Sc2V2PdCu (P4/mmm)

Sc2V2PdCu was derived from Sc2V2NiAg (P4/mmm; itself made from Ti4AgCu by substitution) by replacing Ag by Cu, then replacing Ni by Pt, then replacing Pt by Pd.

We optimised the atoms and lattice with plane-wave PBEsol in GPAW, keeping the symmetry.

Computing times, on virtual CPUs of a shared server
Method | k-points | One run
PBEsol (GPAW) | 13×13×4 | 94 s on 6 CPUs
One run is the wall time to compute the 6-atom cell from scratch, at fixed geometry with those k-points, plus any analysis of its bands, orbitals and charges, which differs between methods.

A machine-learned potential finds that this structure, once disturbed, distorts and gains at least 21 meV per atom. The density of states is a broadened average over interpolated bands, and can be 20% or more from the value at the Fermi level itself.

Method | Formation energy (eV/atom) | Volume per atom (Å³) | Density of states at E_F (states/eV per atom)
PBEsol | −0.022 | 15.88 | 0.84

It has no band gap in PBEsol. The machine-learned potential SevenNet-l3i5 has no result, as it relaxes the crystal to another structure.

data_Sc2V2PdCu
_symmetry_space_group_name_H-M 'P4/mmm'
_symmetry_Int_Tables_number 123
_cell_length_a 2.993
_cell_length_b 2.993
_cell_length_c 10.638
_cell_angle_alpha 90
_cell_angle_beta 90
_cell_angle_gamma 90
loop_
_atom_site_label
_atom_site_fract_x
_atom_site_fract_y
_atom_site_fract_z
Sc1 0.5 0.5 0.1709
V1 0 0 0.3495
Pd1 0.5 0.5 0.5
Cu1 0 0 0